Hf3Zr6V4Co (P63/mmc)

The starting structure is that of Hf9W4Co (P63/mmc), with W replaced by V, and the Hf on one of its sites replaced by Zr.

Method
VASP relaxed the atoms and the lattice in PBE, with PBE PAW potentials (V_pv, Co, Zr_sv, Hf_pv), a 520 eV cutoff, Gaussian smearing of 0.1 eV and 4×4×3 k-points along the computed cell's own vectors. The spins are collinear and spin–orbit coupling is left out, so no moment has an orbital part. An atom's moment is the part within a sphere round it, so the atoms' moments needn't add up to the cell's.

Computing times, on virtual CPUs of a shared Intel Xeon server
Method | k-points | Work | Runs | Total CPU time
PBE (VASP) | 4×4×3 | 1 cell of 28 atoms, relaxed | 6 | 8.3 h
A total includes any relaxation, mostly from another method's geometry, and further runs for band edges, spin states, other properties or references, whose cells and meshes can differ.

The PBE formation energy is against the pure elements, each relaxed by the same method, and has no fitted corrections. In a test on known compounds, such values lay typically 0.05 eV per atom from measured enthalpies, and over 0.18 in one case of ten. It doesn't show whether the crystal is stable against other compounds.

Structure
The crystal is hexagonal (P63/mmc). Its 28-atom cell in extended XYZ format, in Å:
28
Lattice="8.7736 0 0 -4.3868 7.5982 0 0 0 8.0996" pbc="T T T"
V 0 1.64 6.075
V 2.966 6.778 6.075
V -2.966 6.778 6.075
V 4.387 5.958 2.025
V 1.42 0.82 2.025
V 7.353 0.82 2.025
V 0 0 0
V 0 0 4.05
Co 4.387 2.533 6.075
Co 0 5.065 2.025
Zr 4.387 4.562 7.63
Zr 2.629 1.518 7.63
Zr 6.144 1.518 7.63
Zr 0 3.036 0.47
Zr 1.758 6.08 0.47
Zr -1.758 6.08 0.47
Zr 0 3.036 3.58
Zr 1.758 6.08 3.58
Zr -1.758 6.08 3.58
Zr 4.387 4.562 4.52
Zr 2.629 1.518 4.52
Zr 6.144 1.518 4.52
Hf 0 6.938 6.075
Hf -1.621 4.129 6.075
Hf 1.621 4.129 6.075
Hf 4.387 0.66 2.025
Hf 6.008 3.469 2.025
Hf 2.765 3.469 2.025

Spin moments in μB, in the same order of atoms:
PBE: 0.00 0.00 0.00 0.00 0.00 0.00 0.00 0.00 0.00 0.00 0.00 0.00 0.00 0.00 0.00 0.00 0.00 0.00 0.00 0.00 0.00 0.00 0.00 0.00 0.00 0.00 0.00 0.00

Results
Property | Method and value
Net spin moment of the 28-atom cell | PBE gives 0.00 μB
Formation energy | PBE gives −0.040 eV/atom
Volume | PBE gives 19.28 Å³ per atom

In PBE the state given has no atom with a moment of 0.1 μB or more, and no gap or one of under 0.1 eV. Its spins started with sizes of 2.5 μB on V and 2.5 μB on Co. The crystal was first relaxed from a start with parallel spins, and two other patterns of signs were then tried at that geometry. Both ended with much the same moments as the first. An order that wasn't tried may lie lower. The relaxation kept the symmetry of the atoms and their starting spins. Any distortions of under 0.02 Å were then averaged out.